Computed properties of Co2Sn2Si (P-3m1)

This crystal was built from Co2Al2Si (P-3m1) by replacing Al by Sn.

Method
r2SCAN: meta-GGA DFT (our DFT code), gave the structure
HSE06: hybrid DFT (our DFT code), relaxed for itself

Computing times, on virtual CPUs of a shared AMD EPYC server
Method | k-points | One run
r2SCAN (our DFT code) | 11×11×7 | 37 s on 1 CPU
r2SCAN-L (VASP) | 11×11×7 | not given
MS2 (VASP) | 11×11×7 | not given
HSE06 (our DFT code) | 9×9×6 | 36 s on 4 CPUs
HISS (our DFT code) | 9×9×6 | 40 s on 4 CPUs
PBEsol+DMFT (w2dynamics) | 14×14×6 | not given
One run is the wall time to compute the 5-atom cell from scratch, at fixed geometry with those k-points, plus any analysis of its bands, orbitals and charges, which differs between methods. DMFT's k-points and times are for primitive cells, which can have fewer atoms, and one run covers its bands and all the iterations of its loop.

The cell's proportions changed by 36% as it relaxed. A machine-learned potential finds that this structure, once disturbed, distorts and gains at least 51 meV per atom. The properties listed below are for a state with no moment on Co. The plasma energy is the unscreened one, from the bands' slopes on the Fermi surface, which was sampled on a fine grid of its own, and not on the k-mesh. It is not the plasmon's energy, which is shifted by transitions between bands. Among metals that have been measured, Drude fits to optical data mostly come within 10% of such values for simple and noble metals. They are up to about 40% lower for transition metals and their compounds, and lower still for strongly correlated ones. The mean over directions is a root mean square. The product ρλ of resistivity and mean free path follows from the Fermi surface alone, which was sampled on a fine grid of its own, and not on the k-mesh. It assumes one mean free path λ for all electrons, and gives neither ρ nor λ by itself. The smaller it is, the less resistivity a thin film's or wire's surfaces add. As a guide to real films it is rough: among metals that have been measured, fits to resistivity against thickness match it for some, and are larger for most, at times tenfold. The mean over directions is a harmonic one, and can be far from the value in any one direction: here the values in the basal plane and along c differ by a factor of up to 1.8. HSE06 tends to make a metal's bands too wide and its moments too large, so a GGA is often nearer to measurement.

Structure
The crystal is trigonal (P-3m1). Its primitive cell in POSCAR format:
Co2Sn2Si
1.0
3.8482 0 0
-1.9241 3.3327 0
0 0 6.7513
Sn Si Co
2 1 2
Direct
0.3333 0.6667 0.694
0.6667 0.3333 0.306
0 0 0
0.3333 0.6667 0.0982
0.6667 0.3333 0.9018

Properties
Property | Method and value
Formation energy (eV/atom) | r2SCAN gives 0.053, HSE06 gives 0.171
Volume per atom (Å³) | r2SCAN gives 17.32, HSE06 gives 16.54
Drude plasma energy (mean over directions), in eV | r2SCAN gives 4.93
Resistivity times mean free path, ρλ (mean over directions), in 10⁻¹⁶ Ω m² | r2SCAN gives 11.5

It has no band gap in r2SCAN. It has none in HSE06 or HISS either. PBEsol in our DFT code disagrees on the formation energy, giving −0.176 eV/atom. WC in the program GPAW disagrees on the formation energy, giving −0.165 eV/atom. Dynamical mean-field theory (PBEsol+DMFT in w2dynamics; U = 7.3 eV and J = 0.88 eV on Co d) describes the paramagnet at 600 K. Such results depend on U and J. The paramagnet is a Fermi liquid. It has a mass enhancement of 1.3 and no large unscreened d moment.

Stability
At 0 K, HSE06 finds it unstable against strain. In r2SCAN it is unstable against its elements.